Cu2Ga2Se3S (I4/mmm)

This crystal was modelled from CuGaSe2 (I-42d) by relaxing it anew from a structure of space group P4/mmm, then replacing 25% of the Se by S in an ordered pattern.

Method
PBEsol: plane-wave DFT (GPAW), gave the structure
SevenNet-0: machine-learned potential, relaxed for itself
r2SCAN: meta-GGA DFT (GPAW), relaxed for itself

Computing times, on virtual CPUs of a shared server
Method | k-points | One run
PBEsol (GPAW) | 8×8×8 | 3.1 min on 4 CPUs
r2SCAN (GPAW) | 8×8×8 | 5.7 min on 8 CPUs
SevenNet-0 | n/a | under 1 s on 1 CPU
One run is the wall time to compute the 8-atom cell from scratch, at fixed geometry with those k-points, plus any analysis of its bands, orbitals and charges, which differs between methods.

A machine-learned potential finds that this structure, once disturbed, distorts and gains at least 25 meV per atom. The density of states is a broadened average over interpolated bands, and can be 20% or more from the value at the Fermi level itself. The formation energy's elemental references include the S8 molecule.

Structure
{"space_group": "I4/mmm (No. 139)", "abc_angstrom": [5.177, 5.177, 10.319], "angles": [90, 90, 90], "sites": [["Cu", "4e", 0, 0, 0.2418], ["Ga", "4c", 0, 0.5, 0], ["S", "2a", 0, 0, 0], ["Se", "2b", 0, 0, 0.5], ["Se", "4d", 0, 0.5, 0.25]]}

Stability
At 0 K, SevenNet-0 finds it unstable, with imaginary vibration at the zone centre (down to 87i cm⁻¹).

Properties
Property | PBEsol | SevenNet-0 | r2SCAN
Formation energy (eV/atom) | −0.299 | −0.214 | n/a
Volume per atom (Å³) | 17.29 | 18.23 | 17.67
Bulk modulus (GPa) | n/a | 81 | n/a
Density of states within 0.4 eV of E_F (states/eV per atom) | 0.38 | n/a | 0.38

It has no band gap in PBEsol, and the states at the Fermi level are mainly Cu d and Se p.